Relaxed structures: Ta2Nb2Se3STe4

In a sheet of Ta2Nb2Se3STe4, every Nb atom was replaced by V or W. Each began in the structure of Ta2Nb2Se3STe4, and the atoms and the in-plane lattice relaxed within its symmetry.

A sheet of Ta2V2Se3STe4, spin-polarized, relaxed in PBE (GPAW):
12
Lattice="0 -6.9946 0 6.0657 3.4973 0 0 0 16.8874" pbc="T T F"
Te 1.419 -5.242 6.553
Te 1.419 -1.753 6.553
Se 4.519 -3.497 6.85
S 4.517 0 7.033
V 0.403 -3.497 8.444
Ta 3.479 -1.726 8.429
V 0.436 0 8.438
Ta 3.479 1.726 8.429
Se 1.415 -5.246 9.977
Se 1.415 -1.749 9.977
Te 4.535 -3.497 10.345
Te 4.531 0 10.398

A sheet of Ta2W2Se3STe4, relaxed in PBE (GPAW):
12
Lattice="0 -6.9698 0 6.0184 3.4849 0 0 0 16.9462" pbc="T T F"
Te 1.411 -5.209 6.586
Te 1.411 -1.761 6.586
Se 4.459 -3.485 6.89
S 4.457 0 6.951
W 0.321 -3.485 8.452
Ta 3.501 -1.65 8.457
W 0.465 0 8.472
Ta 3.501 1.65 8.457
Se 1.423 -5.197 10.041
Se 1.423 -1.772 10.041
Te 4.49 -3.485 10.359
Te 4.459 0 10.489

A sheet of Ta2V2Se3STe4, held on the lattice of Ta2Nb2Se3STe4, spin-polarized, relaxed in PBE (GPAW):
12
Lattice="0 -7.0745 0 6.1555 3.5372 0 0 0 16.8772" pbc="T T F"
Te 1.439 -5.302 6.594
Te 1.439 -1.773 6.594
Se 4.583 -3.537 6.89
S 4.58 0 7.071
V 0.407 -3.537 8.468
Ta 3.532 -1.744 8.453
V 0.442 0 8.461
Ta 3.532 1.744 8.453
Se 1.443 -5.306 9.986
Se 1.443 -1.769 9.986
Te 4.599 -3.537 10.351
Te 4.595 0 10.41
